Hf4Pt2AlGa (Pmmm)

Hf4Pt2AlGa was built from Mn2PtGa (Pmmm; itself made from MnGa by substitution) by replacing Mn by Hf, then making a 1 + 1 superlattice of Ga and Al (001) planes ({100} on the underlying tetragonal axes).

The geometry is from r2SCAN (VASP, 450 eV cutoff) under symmetry constraints. Single-point runs followed with LDA (GPAW). Values from PBEsol (VASP) and the machine-learned potential MACE-MPA-0 follow a separate relaxation.

Computing times, on virtual CPUs of a shared Intel Xeon server
Method | k-points | One run
r2SCAN (VASP) | 11×9×3 | not given
r2SCAN (GPAW) | 11×9×3 | 2.5 min on 8 CPUs
PBEsol (VASP) | 11×9×3 | not given
LDA (GPAW) | 11×9×3 | 3.7 min on 2 CPUs
LAK (VASP) | 11×9×3 | not given
MACE-MPA-0 | n/a | under 1 s on 1 CPU
One run is the wall time to compute the 8-atom cell from scratch, at fixed geometry with those k-points, plus any analysis of its bands, orbitals and charges, which differs between methods.

The density of states is a broadened average over interpolated bands, and can be 20% or more from the value at the Fermi level itself. The k-mesh alone can make changes of about 3% in the density of states, so its trend here is hardly resolved.

Property | r2SCAN | PBEsol | MACE-MPA-0 | LDA
Formation energy (eV/atom) | −0.709 | −0.676 | −0.666 | n/a
Volume per atom (Å³) | 17.96 | 17.63 | 18.29 | n/a
Bulk modulus (GPa) | n/a | n/a | 140 | n/a
Density of states within 0.4 eV of E_F (states/eV per atom) | 0.75 | 0.82 | n/a | 0.84

It has no band gap in r2SCAN.

At 0 K, MACE-MPA-0 finds a vibration that is very soft or unstable.

data_Hf4Pt2AlGa
_symmetry_space_group_name_H-M 'Pmmm'
_symmetry_Int_Tables_number 47
_cell_length_a 3.14
_cell_length_b 3.92
_cell_length_c 11.675
_cell_angle_alpha 90
_cell_angle_beta 90
_cell_angle_gamma 90
loop_
_atom_site_label
_atom_site_fract_x
_atom_site_fract_y
_atom_site_fract_z
Hf1 0.5 0.5 0.1277
Hf2 0.5 0.5 0.3744
Al1 0 0 0
Ga1 0 0 0.5
Pt1 0 0 0.2471